Relaxed structures: GaAl3N3P

In GaAl3N3P, one Al atom in 12 (next to 1 N) was replaced by Si or In. All runs used one cell of 32 atoms, in which the atoms and the lattice relaxed.

GaAl3N3P (P3m1), relaxed in LAK (VASP):
{"group": "P3m1", "cell": {"a": 3.311, "c": 10.922}, "sites": [["Al", "1a", 0, 0, 0.244], ["Al", "1a", 0, 0, 0.7833], ["Al", "1c", "2/3", "1/3", 0.4664], ["Ga", "1c", "2/3", "1/3", 0.014], ["N", "1a", 0, 0, 0.4172], ["N", "1a", 0, 0, 0.9575], ["N", "1c", "2/3", "1/3", 0.1954], ["P", "1c", "2/3", "1/3", 0.6822]]}

Si substituting for Al (next to 1 N) in GaAl3N3P (P3m1), 1 in 12, relaxed in PBE (VASP):
{"group": "P3m1", "cell": {"a": 6.632, "c": 10.956}, "sites": [["Al", "1a", 0, 0, 0.7559], ["Al", "1b", "1/3", "2/3", 0.5377], ["Al", "3d", 0.008, 0.504, 0.2109], ["Al", "3d", 0.3336, 0.1668, 0.535], ["Al", "3d", 0.5004, 0.0007, 0.7573], ["Ga", "1b", "1/3", "2/3", 0.9828], ["Ga", "3d", 0.3326, 0.1663, 0.9883], ["N", "1a", 0, 0, 0.0569], ["N", "1a", 0, 0, 0.5813], ["N", "1b", "1/3", "2/3", 0.8014], ["N", "3d", 0.0019, 0.5009, 0.0387], ["N", "3d", 0.3312, 0.1656, 0.8054], ["N", "3d", 0.5007, 0.0015, 0.5825], ["P", "1b", "1/3", "2/3", 0.3216], ["P", "3d", 0.3349, 0.1674, 0.3145], ["Si", "1a", 0, 0, 0.2246]]}

In substituting for Al (next to 1 N) in GaAl3N3P (P3m1), 1 in 12, relaxed in PBE (VASP):
{"group": "P3m1", "cell": {"a": 6.641, "c": 11.125}, "sites": [["Al", "1a", 0, 0, 0.7587], ["Al", "1b", "1/3", "2/3", 0.534], ["Al", "3d", 0.0012, 0.5006, 0.7559], ["Al", "3d", 0.3333, 0.1666, 0.5403], ["Al", "3d", 0.5002, 0.0004, 0.2132], ["Ga", "1b", "1/3", "2/3", 0.9862], ["Ga", "3d", 0.336, 0.168, 0.9812], ["In", "1a", 0, 0, 0.2164], ["N", "1a", 0, 0, 0.0212], ["N", "1a", 0, 0, 0.5855], ["N", "1b", "1/3", "2/3", 0.8062], ["N", "3d", 0.0026, 0.5013, 0.5844], ["N", "3d", 0.3363, 0.1681, 0.8015], ["N", "3d", 0.5009, 0.0018, 0.0413], ["P", "1b", "1/3", "2/3", 0.316], ["P", "3d", 0.3564, 0.1782, 0.3274]]}

In substituting for Al (next to 1 N) in GaAl3N3P (P3m1), 1 in 12, relaxed in LAK (VASP):
{"group": "P3m1", "cell": {"a": 6.649, "c": 11.051}, "sites": [["Al", "1a", 0, 0, 0.7581], ["Al", "1b", "1/3", "2/3", 0.532], ["Al", "3d", 0.0012, 0.5006, 0.7551], ["Al", "3d", 0.3331, 0.1666, 0.5384], ["Al", "3d", 0.5011, 0.0022, 0.2164], ["Ga", "1b", "1/3", "2/3", 0.9881], ["Ga", "3d", 0.3377, 0.1688, 0.9816], ["In", "1a", 0, 0, 0.2156], ["N", "1a", 0, 0, 0.02], ["N", "1a", 0, 0, 0.5852], ["N", "1b", "1/3", "2/3", 0.807], ["N", "3d", 0.0027, 0.5013, 0.5838], ["N", "3d", 0.3369, 0.1684, 0.8018], ["N", "3d", 0.5011, 0.0022, 0.0434], ["P", "1b", "1/3", "2/3", 0.3141], ["P", "3d", 0.3529, 0.1764, 0.3261]]}
